Relaxed structures: La4Pt3Zn

In La4Pt3Zn, one Zn atom in 4 was replaced by Cd or Hg. All runs used one cell of 32 atoms, in which the atoms and the lattice relaxed.

La4Pt3Zn (Pmm2), relaxed in HSE06:
{"group": "Pmm2", "cell": {"a": 4.01, "b": 4.656, "c": 11.152}, "sites": [["La", "1a", 0, 0, 0.9996], ["La", "1b", 0, 0.5, 0.2843], ["La", "1c", 0.5, 0, 0.5055], ["La", "1d", 0.5, 0.5, 0.7653], ["Pt", "1a", 0, 0, 0.7254], ["Pt", "1b", 0, 0.5, 0.549], ["Pt", "1c", 0.5, 0, 0.2083], ["Zn", "1d", 0.5, 0.5, 0.0693]]}

La4Pt3Zn (Pmm2), relaxed in HISS:
{"group": "Pmm2", "cell": {"a": 4.017, "b": 4.67, "c": 11.162}, "sites": [["La", "1a", 0, 0, 0.2842], ["La", "1b", 0, 0.5, 0.9996], ["La", "1c", 0.5, 0, 0.7654], ["La", "1d", 0.5, 0.5, 0.5058], ["Pt", "1a", 0, 0, 0.5497], ["Pt", "1b", 0, 0.5, 0.7244], ["Pt", "1d", 0.5, 0.5, 0.2072], ["Zn", "1c", 0.5, 0, 0.0702]]}

Cd substituting for Zn in La4Pt3Zn (Pmm2), 1 in 4, relaxed in r2SCAN:
{"group": "Fmm2", "cell": {"a": 9.251, "b": 16.071, "c": 22.44}, "sites": [["Cd", "4a", 0, 0, 0.3446], ["La", "4a", 0, 0, 0.4945], ["La", "4a", 0, 0, 0.9928], ["La", "8b", 0.25, 0.25, 0.1224], ["La", "8c", 0, 0.1255, 0.7337], ["La", "8c", 0, 0.1257, 0.2321], ["La", "8c", 0, 0.2485, 0.4924], ["La", "8d", 0.2495, 0, 0.6232], ["La", "16e", 0.2427, 0.1273, 0.8754], ["Pt", "8b", 0.25, 0.25, 0.2699], ["Pt", "8c", 0, 0.1253, 0.1015], ["Pt", "8c", 0, 0.1254, 0.6018], ["Pt", "8d", 0.2436, 0, 0.7675], ["Pt", "16e", 0.2486, 0.1257, 0.0107], ["Zn", "4a", 0, 0, 0.8402], ["Zn", "8c", 0, 0.2462, 0.3406]]}

Cd substituting for Zn in La4Pt3Zn (Pmm2), 1 in 4, relaxed in PBEsol:
{"group": "Fmm2", "cell": {"a": 9.139, "b": 15.841, "c": 22.126}, "sites": [["Cd", "4a", 0, 0, 0.3448], ["La", "4a", 0, 0, 0.4939], ["La", "4a", 0, 0, 0.992], ["La", "8b", 0.25, 0.25, 0.123], ["La", "8c", 0, 0.1253, 0.2318], ["La", "8c", 0, 0.1258, 0.7334], ["La", "8c", 0, 0.2484, 0.4916], ["La", "8d", 0.2493, 0, 0.6237], ["La", "16e", 0.2423, 0.1272, 0.8759], ["Pt", "8b", 0.25, 0.25, 0.2694], ["Pt", "8c", 0, 0.1252, 0.1007], ["Pt", "8c", 0, 0.1255, 0.6013], ["Pt", "8d", 0.2439, 0, 0.7672], ["Pt", "16e", 0.2488, 0.1256, 0.0115], ["Zn", "4a", 0, 0, 0.8403], ["Zn", "8c", 0, 0.2456, 0.3407]]}

Cd substituting for Zn in La4Pt3Zn (Pmm2), 1 in 4, relaxed in HSE06:
{"group": "Fmm2", "cell": {"a": 9.363, "b": 16.043, "c": 22.34}, "sites": [["Cd", "4a", 0, 0, 0.5938], ["La", "4a", 0, 0, 0.243], ["La", "4a", 0, 0, 0.7444], ["La", "8b", 0.25, 0.25, 0.3719], ["La", "8c", 0, 0.1252, 0.9828], ["La", "8c", 0, 0.1257, 0.4813], ["La", "8c", 0, 0.2488, 0.7427], ["La", "8d", 0.2495, 0, 0.8727], ["La", "16e", 0.2435, 0.127, 0.1256], ["Pt", "8b", 0.25, 0.25, 0.0209], ["Pt", "8c", 0, 0.1253, 0.3502], ["Pt", "8c", 0, 0.1254, 0.8506], ["Pt", "8d", 0.2435, 0, 0.0184], ["Pt", "16e", 0.249, 0.1256, 0.2625], ["Zn", "4a", 0, 0, 0.0899], ["Zn", "8c", 0, 0.2468, 0.59]]}

Cd substituting for Zn in La4Pt3Zn (Pmm2), 1 in 4, relaxed in HISS:
{"group": "Fmm2", "cell": {"a": 9.393, "b": 16.072, "c": 22.36}, "sites": [["Cd", "4a", 0, 0, 0.9067], ["La", "4a", 0, 0, 0.2571], ["La", "4a", 0, 0, 0.7556], ["La", "8b", 0.25, 0.25, 0.1283], ["La", "8c", 0, 0.1252, 0.5171], ["La", "8c", 0, 0.1259, 0.0187], ["La", "8c", 0, 0.2488, 0.7574], ["La", "8d", 0.2496, 0, 0.6275], ["La", "16e", 0.2436, 0.1269, 0.3745], ["Pt", "8b", 0.25, 0.25, 0.4786], ["Pt", "8c", 0, 0.1253, 0.1502], ["Pt", "8c", 0, 0.1254, 0.6498], ["Pt", "8d", 0.2433, 0, 0.481], ["Pt", "16e", 0.2491, 0.1256, 0.2369], ["Zn", "4a", 0, 0, 0.4105], ["Zn", "8c", 0, 0.247, 0.9104]]}

Hg substituting for Zn in La4Pt3Zn (Pmm2), 1 in 4, relaxed in r2SCAN:
{"group": "Fmm2", "cell": {"a": 9.263, "b": 16.056, "c": 22.404}, "sites": [["Hg", "4a", 0, 0, 0.1524], ["La", "4a", 0, 0, 0.0059], ["La", "4a", 0, 0, 0.5073], ["La", "8b", 0.25, 0.25, 0.3772], ["La", "8c", 0, 0.1243, 0.2669], ["La", "8c", 0, 0.1252, 0.7667], ["La", "8c", 0, 0.2492, 0.0076], ["La", "8d", 0.2495, 0, 0.8769], ["La", "16e", 0.2442, 0.1266, 0.6249], ["Pt", "8b", 0.25, 0.25, 0.2294], ["Pt", "8c", 0, 0.1254, 0.3982], ["Pt", "8c", 0, 0.1258, 0.8986], ["Pt", "8d", 0.241, 0, 0.7346], ["Pt", "16e", 0.2488, 0.1258, 0.4895], ["Zn", "4a", 0, 0, 0.6598], ["Zn", "8c", 0, 0.248, 0.1593]]}

Hg substituting for Zn in La4Pt3Zn (Pmm2), 1 in 4, relaxed in PBEsol:
{"group": "Fmm2", "cell": {"a": 9.152, "b": 15.829, "c": 22.096}, "sites": [["Hg", "4a", 0, 0, 0.5973], ["La", "4a", 0, 0, 0.242], ["La", "4a", 0, 0, 0.7436], ["La", "8b", 0.25, 0.25, 0.3734], ["La", "8c", 0, 0.1242, 0.4826], ["La", "8c", 0, 0.1255, 0.9831], ["La", "8c", 0, 0.2491, 0.7417], ["La", "8d", 0.2493, 0, 0.8735], ["La", "16e", 0.2439, 0.1267, 0.1257], ["Pt", "8b", 0.25, 0.25, 0.0199], ["Pt", "8c", 0, 0.1253, 0.351], ["Pt", "8c", 0, 0.1259, 0.8509], ["Pt", "8d", 0.2416, 0, 0.0156], ["Pt", "16e", 0.2489, 0.1257, 0.2614], ["Zn", "4a", 0, 0, 0.0903], ["Zn", "8c", 0, 0.2474, 0.5908]]}

Hg substituting for Zn in La4Pt3Zn (Pmm2), 1 in 4, relaxed in HSE06:
{"group": "Fmm2", "cell": {"a": 9.371, "b": 16.035, "c": 22.304}, "sites": [["Hg", "4a", 0, 0, 0.5963], ["La", "4a", 0, 0, 0.2429], ["La", "4a", 0, 0, 0.7439], ["La", "8b", 0.25, 0.25, 0.3724], ["La", "8c", 0, 0.1245, 0.4822], ["La", "8c", 0, 0.1248, 0.9826], ["La", "8c", 0, 0.2495, 0.7427], ["La", "8d", 0.2494, 0, 0.8726], ["La", "16e", 0.2454, 0.1263, 0.1253], ["Pt", "8b", 0.25, 0.25, 0.0215], ["Pt", "8c", 0, 0.1253, 0.3505], ["Pt", "8c", 0, 0.1258, 0.8502], ["Pt", "8d", 0.2411, 0, 0.0165], ["Pt", "16e", 0.2491, 0.1258, 0.2624], ["Zn", "4a", 0, 0, 0.0899], ["Zn", "8c", 0, 0.2486, 0.5902]]}

Hg substituting for Zn in La4Pt3Zn (Pmm2), 1 in 4, relaxed in HISS:
{"group": "Fmm2", "cell": {"a": 9.402, "b": 16.064, "c": 22.316}, "sites": [["Hg", "4a", 0, 0, 0.5959], ["La", "4a", 0, 0, 0.2429], ["La", "4a", 0, 0, 0.7438], ["La", "8b", 0.25, 0.25, 0.3722], ["La", "8c", 0, 0.1246, 0.4822], ["La", "8c", 0, 0.1248, 0.9826], ["La", "8c", 0, 0.2496, 0.7426], ["La", "8d", 0.2494, 0, 0.8724], ["La", "16e", 0.2455, 0.1263, 0.1252], ["Pt", "8b", 0.25, 0.25, 0.022], ["Pt", "8c", 0, 0.1253, 0.3501], ["Pt", "8c", 0, 0.1258, 0.8498], ["Pt", "8d", 0.241, 0, 0.0171], ["Pt", "16e", 0.2492, 0.1258, 0.263], ["Zn", "4a", 0, 0, 0.0895], ["Zn", "8c", 0, 0.2487, 0.5897]]}
